Relaxed structures: Hf2TaNb3N6

In Hf2TaNb3N6, one Hf atom in 8 (site 1 of 2) was replaced by Ti, Zr or Pb. All runs used one cell of 48 atoms, in which the atoms and the lattice relaxed.

Hf2TaNb3N6 (P3m1), relaxed in r2SCAN:
{"group": "P3m1", "cell": {"a": 3.019, "c": 16.634}, "sites": [["Hf", "1b", "1/3", "2/3", 0.415], ["Hf", "1c", "2/3", "1/3", 0.2514], ["N", "1a", 0, 0, 0.1646], ["N", "1a", 0, 0, 0.3332], ["N", "1a", 0, 0, 0.5022], ["N", "1a", 0, 0, 0.6676], ["N", "1a", 0, 0, 0.8325], ["N", "1a", 0, 0, 0.9999], ["Nb", "1b", "1/3", "2/3", 0.0836], ["Nb", "1c", "2/3", "1/3", 0.5829], ["Nb", "1c", "2/3", "1/3", 0.917], ["Ta", "1b", "1/3", "2/3", 0.7501]]}

Hf2TaNb3N6 (P3m1), relaxed in PBEsol:
{"group": "P3m1", "cell": {"a": 3.004, "c": 16.491}, "sites": [["Hf", "1b", "1/3", "2/3", 0.4157], ["Hf", "1c", "2/3", "1/3", 0.2507], ["N", "1a", 0, 0, 0.1633], ["N", "1a", 0, 0, 0.3332], ["N", "1a", 0, 0, 0.5034], ["N", "1a", 0, 0, 0.6681], ["N", "1a", 0, 0, 0.8328], ["N", "1a", 0, 0, 0.9993], ["Nb", "1b", "1/3", "2/3", 0.0828], ["Nb", "1c", "2/3", "1/3", 0.5836], ["Nb", "1c", "2/3", "1/3", 0.9168], ["Ta", "1b", "1/3", "2/3", 0.7504]]}

Hf2TaNb3N6 (P3m1), relaxed in r2SCAN+rVV10:
{"group": "P3m1", "cell": {"a": 3.013, "c": 16.6}, "sites": [["Hf", "1b", "1/3", "2/3", 0.7486], ["Hf", "1c", "2/3", "1/3", 0.585], ["N", "1a", 0, 0, 0.0001], ["N", "1a", 0, 0, 0.1675], ["N", "1a", 0, 0, 0.3325], ["N", "1a", 0, 0, 0.4979], ["N", "1a", 0, 0, 0.6668], ["N", "1a", 0, 0, 0.8353], ["Nb", "1b", "1/3", "2/3", 0.083], ["Nb", "1b", "1/3", "2/3", 0.4171], ["Nb", "1c", "2/3", "1/3", 0.9164], ["Ta", "1c", "2/3", "1/3", 0.2499]]}

Hf2TaNb3N6 (P3m1), relaxed in HSE06:
{"group": "P3m1", "cell": {"a": 3.011, "c": 16.516}, "sites": [["Hf", "1b", "1/3", "2/3", 0.4146], ["Hf", "1c", "2/3", "1/3", 0.2517], ["N", "1a", 0, 0, 0.0002], ["N", "1a", 0, 0, 0.1647], ["N", "1a", 0, 0, 0.3331], ["N", "1a", 0, 0, 0.5019], ["N", "1a", 0, 0, 0.667], ["N", "1a", 0, 0, 0.833], ["Nb", "1b", "1/3", "2/3", 0.0836], ["Nb", "1c", "2/3", "1/3", 0.5828], ["Nb", "1c", "2/3", "1/3", 0.9172], ["Ta", "1b", "1/3", "2/3", 0.7501]]}

Ti substituting for Hf (site 1 of 2) in Hf2TaNb3N6 (P3m1), 1 in 8, relaxed in r2SCAN:
{"group": "P3m1", "cell": {"a": 6.024, "c": 16.593}, "sites": [["Hf", "1b", "1/3", "2/3", 0.4141], ["Hf", "3d", 0.0013, 0.5007, 0.2508], ["Hf", "3d", 0.3329, 0.1664, 0.4137], ["N", "1c", "2/3", "1/3", 0.0006], ["N", "1c", "2/3", "1/3", 0.1654], ["N", "1c", "2/3", "1/3", 0.332], ["N", "1c", "2/3", "1/3", 0.5013], ["N", "1c", "2/3", "1/3", 0.6672], ["N", "1c", "2/3", "1/3", 0.8327], ["N", "3d", 0.1644, 0.3287, 0.1662], ["N", "3d", 0.1651, 0.3302, 0.3317], ["N", "3d", 0.1667, 0.3333, 0.0008], ["N", "3d", 0.1667, 0.3333, 0.8328], ["N", "3d", 0.1667, 0.3334, 0.6672], ["N", "3d", 0.1668, 0.3336, 0.5013], ["Nb", "1a", 0, 0, 0.5823], ["Nb", "1a", 0, 0, 0.9176], ["Nb", "1b", "1/3", "2/3", 0.0846], ["Nb", "3d", 0.332, 0.166, 0.0848], ["Nb", "3d", 0.5, 0, 0.9175], ["Nb", "3d", 0.5, 0.0001, 0.5823], ["Ta", "1b", "1/3", "2/3", 0.75], ["Ta", "3d", 0.3333, 0.1666, 0.7501], ["Ti", "1a", 0, 0, 0.2545]]}

Ti substituting for Hf (site 1 of 2) in Hf2TaNb3N6 (P3m1), 1 in 8, relaxed in PBEsol:
{"group": "P3m1", "cell": {"a": 5.995, "c": 16.441}, "sites": [["Hf", "1b", "1/3", "2/3", 0.4145], ["Hf", "3d", 0.001, 0.5005, 0.2502], ["Hf", "3d", 0.3328, 0.1664, 0.4144], ["N", "1c", "2/3", "1/3", 0.0001], ["N", "1c", "2/3", "1/3", 0.1641], ["N", "1c", "2/3", "1/3", 0.3321], ["N", "1c", "2/3", "1/3", 0.5024], ["N", "1c", "2/3", "1/3", 0.6677], ["N", "1c", "2/3", "1/3", 0.833], ["N", "3d", 0.164, 0.328, 0.1651], ["N", "3d", 0.1648, 0.3295, 0.3315], ["N", "3d", 0.1667, 0.3333, 0.8331], ["N", "3d", 0.1667, 0.3333, 0.6677], ["N", "3d", 0.1667, 0.3335, 0.0003], ["N", "3d", 0.1669, 0.3337, 0.5024], ["Nb", "1a", 0, 0, 0.5829], ["Nb", "1a", 0, 0, 0.9175], ["Nb", "1b", "1/3", "2/3", 0.0841], ["Nb", "3d", 0.3321, 0.1661, 0.0841], ["Nb", "3d", 0.5, 0, 0.9174], ["Nb", "3d", 0.5, 0, 0.5829], ["Ta", "1b", "1/3", "2/3", 0.7503], ["Ta", "3d", 0.3333, 0.1666, 0.7504], ["Ti", "1a", 0, 0, 0.2532]]}

Ti substituting for Hf (site 1 of 2) in Hf2TaNb3N6 (P3m1), 1 in 8, relaxed in r2SCAN+rVV10:
{"group": "P3m1", "cell": {"a": 6.012, "c": 16.559}, "sites": [["Hf", "1b", "1/3", "2/3", 0.4141], ["Hf", "3d", 0.0013, 0.5006, 0.2508], ["Hf", "3d", 0.3329, 0.1664, 0.4138], ["N", "1c", "2/3", "1/3", 0.0006], ["N", "1c", "2/3", "1/3", 0.1654], ["N", "1c", "2/3", "1/3", 0.332], ["N", "1c", "2/3", "1/3", 0.5013], ["N", "1c", "2/3", "1/3", 0.6672], ["N", "1c", "2/3", "1/3", 0.8327], ["N", "3d", 0.1643, 0.3285, 0.1663], ["N", "3d", 0.165, 0.3301, 0.3317], ["N", "3d", 0.1667, 0.3333, 0.0008], ["N", "3d", 0.1667, 0.3333, 0.8328], ["N", "3d", 0.1667, 0.3334, 0.6672], ["N", "3d", 0.1668, 0.3336, 0.5012], ["Nb", "1a", 0, 0, 0.5823], ["Nb", "1a", 0, 0, 0.9176], ["Nb", "1b", "1/3", "2/3", 0.0846], ["Nb", "3d", 0.3321, 0.166, 0.0848], ["Nb", "3d", 0.5, 0, 0.9175], ["Nb", "3d", 0.5, 0.0001, 0.5823], ["Ta", "1b", "1/3", "2/3", 0.75], ["Ta", "3d", 0.3333, 0.1666, 0.7501], ["Ti", "1a", 0, 0, 0.2544]]}

Ti substituting for Hf (site 1 of 2) in Hf2TaNb3N6 (P3m1), 1 in 8, relaxed in HSE06:
{"group": "P3m1", "cell": {"a": 6.006, "c": 16.474}, "sites": [["Hf", "1b", "1/3", "2/3", 0.4136], ["Hf", "3d", 0.001, 0.5005, 0.2508], ["Hf", "3d", 0.3332, 0.1666, 0.4133], ["N", "1c", "2/3", "1/3", 0.0008], ["N", "1c", "2/3", "1/3", 0.1654], ["N", "1c", "2/3", "1/3", 0.3319], ["N", "1c", "2/3", "1/3", 0.501], ["N", "1c", "2/3", "1/3", 0.6665], ["N", "1c", "2/3", "1/3", 0.8332], ["N", "3d", 0.1637, 0.3273, 0.1664], ["N", "3d", 0.165, 0.33, 0.3316], ["N", "3d", 0.1667, 0.3333, 0.6666], ["N", "3d", 0.1667, 0.3333, 0.8333], ["N", "3d", 0.1667, 0.3334, 0.0011], ["N", "3d", 0.1668, 0.3335, 0.501], ["Nb", "1a", 0, 0, 0.5822], ["Nb", "1a", 0, 0, 0.9179], ["Nb", "1b", "1/3", "2/3", 0.0847], ["Nb", "3d", 0.3319, 0.1659, 0.0848], ["Nb", "3d", 0.5, 0, 0.9178], ["Nb", "3d", 0.5, 0, 0.5821], ["Ta", "1b", "1/3", "2/3", 0.75], ["Ta", "3d", 0.3333, 0.1666, 0.75], ["Ti", "1a", 0, 0, 0.2561]]}

Zr substituting for Hf (site 1 of 2) in Hf2TaNb3N6 (P3m1), 1 in 8, relaxed in r2SCAN:
{"group": "P3m1", "cell": {"a": 6.041, "c": 16.645}, "sites": [["Hf", "1b", "1/3", "2/3", 0.4157], ["Hf", "3d", 0.0003, 0.5002, 0.2514], ["Hf", "3d", 0.3332, 0.1666, 0.4151], ["N", "1c", "2/3", "1/3", 0.1646], ["N", "1c", "2/3", "1/3", 0.3334], ["N", "1c", "2/3", "1/3", 0.5023], ["N", "1c", "2/3", "1/3", 0.6676], ["N", "1c", "2/3", "1/3", 0.8325], ["N", "1c", "2/3", "1/3", 0.9997], ["N", "3d", 0.1665, 0.3331, 0.9996], ["N", "3d", 0.1665, 0.3331, 0.5025], ["N", "3d", 0.1667, 0.3334, 0.8324], ["N", "3d", 0.1667, 0.3334, 0.6677], ["N", "3d", 0.1679, 0.3359, 0.334], ["N", "3d", 0.1682, 0.3364, 0.1639], ["Nb", "1a", 0, 0, 0.5831], ["Nb", "1a", 0, 0, 0.9168], ["Nb", "1b", "1/3", "2/3", 0.0831], ["Nb", "3d", 0.3334, 0.1667, 0.0835], ["Nb", "3d", 0.5, 0, 0.9168], ["Nb", "3d", 0.5001, 0.0001, 0.5831], ["Ta", "1b", "1/3", "2/3", 0.7501], ["Ta", "3d", 0.3333, 0.1667, 0.7501], ["Zr", "1a", 0, 0, 0.2512]]}

Zr substituting for Hf (site 1 of 2) in Hf2TaNb3N6 (P3m1), 1 in 8, relaxed in PBEsol:
{"group": "P3m1", "cell": {"a": 6.011, "c": 16.495}, "sites": [["Hf", "1b", "1/3", "2/3", 0.4163], ["Hf", "3d", 0.0003, 0.5002, 0.2507], ["Hf", "3d", 0.3332, 0.1666, 0.4158], ["N", "1c", "2/3", "1/3", 0.1633], ["N", "1c", "2/3", "1/3", 0.3333], ["N", "1c", "2/3", "1/3", 0.5034], ["N", "1c", "2/3", "1/3", 0.6681], ["N", "1c", "2/3", "1/3", 0.8327], ["N", "1c", "2/3", "1/3", 0.9992], ["N", "3d", 0.1665, 0.333, 0.9991], ["N", "3d", 0.1665, 0.3331, 0.5036], ["N", "3d", 0.1667, 0.3334, 0.8327], ["N", "3d", 0.1667, 0.3334, 0.6681], ["N", "3d", 0.1678, 0.3355, 0.3338], ["N", "3d", 0.168, 0.336, 0.1627], ["Nb", "1a", 0, 0, 0.5838], ["Nb", "1a", 0, 0, 0.9166], ["Nb", "1b", "1/3", "2/3", 0.0823], ["Nb", "3d", 0.3333, 0.1667, 0.0828], ["Nb", "3d", 0.5, 0, 0.9167], ["Nb", "3d", 0.5, 0.0001, 0.5837], ["Ta", "1b", "1/3", "2/3", 0.7504], ["Ta", "3d", 0.3333, 0.1667, 0.7504], ["Zr", "1a", 0, 0, 0.2504]]}

Zr substituting for Hf (site 1 of 2) in Hf2TaNb3N6 (P3m1), 1 in 8, relaxed in r2SCAN+rVV10:
{"group": "P3m1", "cell": {"a": 6.028, "c": 16.611}, "sites": [["Hf", "1b", "1/3", "2/3", 0.4157], ["Hf", "3d", 0.0003, 0.5002, 0.2514], ["Hf", "3d", 0.3332, 0.1666, 0.4151], ["N", "1c", "2/3", "1/3", 0.1646], ["N", "1c", "2/3", "1/3", 0.3334], ["N", "1c", "2/3", "1/3", 0.5022], ["N", "1c", "2/3", "1/3", 0.6676], ["N", "1c", "2/3", "1/3", 0.8325], ["N", "1c", "2/3", "1/3", 0.9997], ["N", "3d", 0.1665, 0.3331, 0.9996], ["N", "3d", 0.1665, 0.3331, 0.5024], ["N", "3d", 0.1667, 0.3334, 0.8324], ["N", "3d", 0.1667, 0.3334, 0.6676], ["N", "3d", 0.1679, 0.3359, 0.334], ["N", "3d", 0.1682, 0.3364, 0.1639], ["Nb", "1a", 0, 0, 0.5831], ["Nb", "1a", 0, 0, 0.9168], ["Nb", "1b", "1/3", "2/3", 0.0831], ["Nb", "3d", 0.3334, 0.1667, 0.0835], ["Nb", "3d", 0.5, 0, 0.9168], ["Nb", "3d", 0.5001, 0.0001, 0.5831], ["Ta", "1b", "1/3", "2/3", 0.7501], ["Ta", "3d", 0.3333, 0.1667, 0.7501], ["Zr", "1a", 0, 0, 0.2512]]}

Zr substituting for Hf (site 1 of 2) in Hf2TaNb3N6 (P3m1), 1 in 8, relaxed in HSE06:
{"group": "P3m1", "cell": {"a": 6.023, "c": 16.525}, "sites": [["Hf", "1b", "1/3", "2/3", 0.4152], ["Hf", "3d", 0.0003, 0.5001, 0.2516], ["Hf", "3d", 0.3333, 0.1666, 0.4147], ["N", "1c", "2/3", "1/3", 0], ["N", "1c", "2/3", "1/3", 0.1647], ["N", "1c", "2/3", "1/3", 0.3333], ["N", "1c", "2/3", "1/3", 0.502], ["N", "1c", "2/3", "1/3", 0.667], ["N", "1c", "2/3", "1/3", 0.833], ["N", "3d", 0.1666, 0.3331, 0.5022], ["N", "3d", 0.1666, 0.3331, 0.9999], ["N", "3d", 0.1667, 0.3334, 0.6671], ["N", "3d", 0.1667, 0.3334, 0.833], ["N", "3d", 0.1677, 0.3353, 0.3338], ["N", "3d", 0.1679, 0.3357, 0.1641], ["Nb", "1a", 0, 0, 0.583], ["Nb", "1a", 0, 0, 0.9171], ["Nb", "1b", "1/3", "2/3", 0.0832], ["Nb", "3d", 0.3334, 0.1667, 0.0835], ["Nb", "3d", 0.5, 0, 0.9171], ["Nb", "3d", 0.5, 0.0001, 0.5829], ["Ta", "1b", "1/3", "2/3", 0.7501], ["Ta", "3d", 0.3333, 0.1667, 0.7501], ["Zr", "1a", 0, 0, 0.2515]]}

Pb substituting for Hf (site 1 of 2) in Hf2TaNb3N6 (P3m1), 1 in 8, relaxed in r2SCAN:
{"group": "P3m1", "cell": {"a": 6.058, "c": 16.779}, "sites": [["Hf", "1b", "1/3", "2/3", 0.422], ["Hf", "3d", 0.0061, 0.5031, 0.2513], ["Hf", "3d", 0.3316, 0.1658, 0.4178], ["N", "1c", "2/3", "1/3", 0.1641], ["N", "1c", "2/3", "1/3", 0.3333], ["N", "1c", "2/3", "1/3", 0.5045], ["N", "1c", "2/3", "1/3", 0.6685], ["N", "1c", "2/3", "1/3", 0.8317], ["N", "1c", "2/3", "1/3", 0.9981], ["N", "3d", 0.1649, 0.3298, 0.9965], ["N", "3d", 0.1655, 0.3309, 0.5054], ["N", "3d", 0.1667, 0.3334, 0.8316], ["N", "3d", 0.1669, 0.3338, 0.6685], ["N", "3d", 0.1759, 0.3518, 0.3409], ["N", "3d", 0.1791, 0.3581, 0.1575], ["Nb", "1a", 0, 0, 0.5846], ["Nb", "1a", 0, 0, 0.9152], ["Nb", "1b", "1/3", "2/3", 0.0768], ["Nb", "3d", 0.3352, 0.1676, 0.0812], ["Nb", "3d", 0.5, 0.0001, 0.9154], ["Nb", "3d", 0.5004, 0.0007, 0.5848], ["Pb", "1a", 0, 0, 0.2477], ["Ta", "1b", "1/3", "2/3", 0.7502], ["Ta", "3d", 0.3334, 0.1667, 0.7501]]}

Pb substituting for Hf (site 1 of 2) in Hf2TaNb3N6 (P3m1), 1 in 8, relaxed in PBEsol:
{"group": "P3m1", "cell": {"a": 6.031, "c": 16.617}, "sites": [["Hf", "1b", "1/3", "2/3", 0.4229], ["Hf", "3d", 0.0055, 0.5028, 0.2507], ["Hf", "3d", 0.3328, 0.1664, 0.4183], ["N", "1c", "2/3", "1/3", 0.1629], ["N", "1c", "2/3", "1/3", 0.3333], ["N", "1c", "2/3", "1/3", 0.5055], ["N", "1c", "2/3", "1/3", 0.669], ["N", "1c", "2/3", "1/3", 0.832], ["N", "1c", "2/3", "1/3", 0.9978], ["N", "3d", 0.1644, 0.3289, 0.9961], ["N", "3d", 0.1652, 0.3304, 0.5064], ["N", "3d", 0.1668, 0.3336, 0.8318], ["N", "3d", 0.1669, 0.3338, 0.6689], ["N", "3d", 0.1759, 0.3518, 0.3406], ["N", "3d", 0.179, 0.3579, 0.1563], ["Nb", "1a", 0, 0, 0.5852], ["Nb", "1a", 0, 0, 0.9148], ["Nb", "1b", "1/3", "2/3", 0.0755], ["Nb", "3d", 0.3348, 0.1674, 0.0806], ["Nb", "3d", 0.5001, 0.0002, 0.9152], ["Nb", "3d", 0.5003, 0.0006, 0.5854], ["Pb", "1a", 0, 0, 0.2479], ["Ta", "1b", "1/3", "2/3", 0.7505], ["Ta", "3d", 0.3335, 0.1667, 0.7504]]}

Pb substituting for Hf (site 1 of 2) in Hf2TaNb3N6 (P3m1), 1 in 8, relaxed in r2SCAN+rVV10:
{"group": "P3m1", "cell": {"a": 6.045, "c": 16.744}, "sites": [["Hf", "1b", "1/3", "2/3", 0.422], ["Hf", "3d", 0.006, 0.503, 0.2513], ["Hf", "3d", 0.3318, 0.1659, 0.4178], ["N", "1c", "2/3", "1/3", 0.1641], ["N", "1c", "2/3", "1/3", 0.3333], ["N", "1c", "2/3", "1/3", 0.5045], ["N", "1c", "2/3", "1/3", 0.6685], ["N", "1c", "2/3", "1/3", 0.8317], ["N", "1c", "2/3", "1/3", 0.9981], ["N", "3d", 0.1649, 0.3297, 0.9966], ["N", "3d", 0.1654, 0.3309, 0.5054], ["N", "3d", 0.1667, 0.3334, 0.8316], ["N", "3d", 0.1669, 0.3338, 0.6685], ["N", "3d", 0.1758, 0.3516, 0.3408], ["N", "3d", 0.1789, 0.3579, 0.1576], ["Nb", "1a", 0, 0, 0.5846], ["Nb", "1a", 0, 0, 0.9152], ["Nb", "1b", "1/3", "2/3", 0.0767], ["Nb", "3d", 0.3351, 0.1675, 0.0812], ["Nb", "3d", 0.5001, 0.0001, 0.9154], ["Nb", "3d", 0.5003, 0.0007, 0.5848], ["Pb", "1a", 0, 0, 0.2477], ["Ta", "1b", "1/3", "2/3", 0.7502], ["Ta", "3d", 0.3334, 0.1667, 0.7501]]}

Pb substituting for Hf (site 1 of 2) in Hf2TaNb3N6 (P3m1), 1 in 8, relaxed in HSE06:
{"group": "P3m1", "cell": {"a": 6.036, "c": 16.679}, "sites": [["Hf", "1b", "1/3", "2/3", 0.4219], ["Hf", "3d", 0.0057, 0.5029, 0.2514], ["Hf", "3d", 0.3311, 0.1655, 0.4175], ["N", "1c", "2/3", "1/3", 0.1636], ["N", "1c", "2/3", "1/3", 0.3331], ["N", "1c", "2/3", "1/3", 0.5049], ["N", "1c", "2/3", "1/3", 0.6682], ["N", "1c", "2/3", "1/3", 0.8323], ["N", "1c", "2/3", "1/3", 0.9982], ["N", "3d", 0.1649, 0.3299, 0.9966], ["N", "3d", 0.1654, 0.3309, 0.5056], ["N", "3d", 0.1667, 0.3334, 0.8321], ["N", "3d", 0.167, 0.3339, 0.6682], ["N", "3d", 0.1757, 0.3514, 0.3406], ["N", "3d", 0.1793, 0.3586, 0.1574], ["Nb", "1a", 0, 0, 0.5846], ["Nb", "1a", 0, 0, 0.9155], ["Nb", "1b", "1/3", "2/3", 0.0767], ["Nb", "3d", 0.3353, 0.1677, 0.0812], ["Nb", "3d", 0.5, 0.0001, 0.9156], ["Nb", "3d", 0.5004, 0.0008, 0.5849], ["Pb", "1a", 0, 0, 0.2468], ["Ta", "1b", "1/3", "2/3", 0.7504], ["Ta", "3d", 0.3334, 0.1667, 0.7502]]}
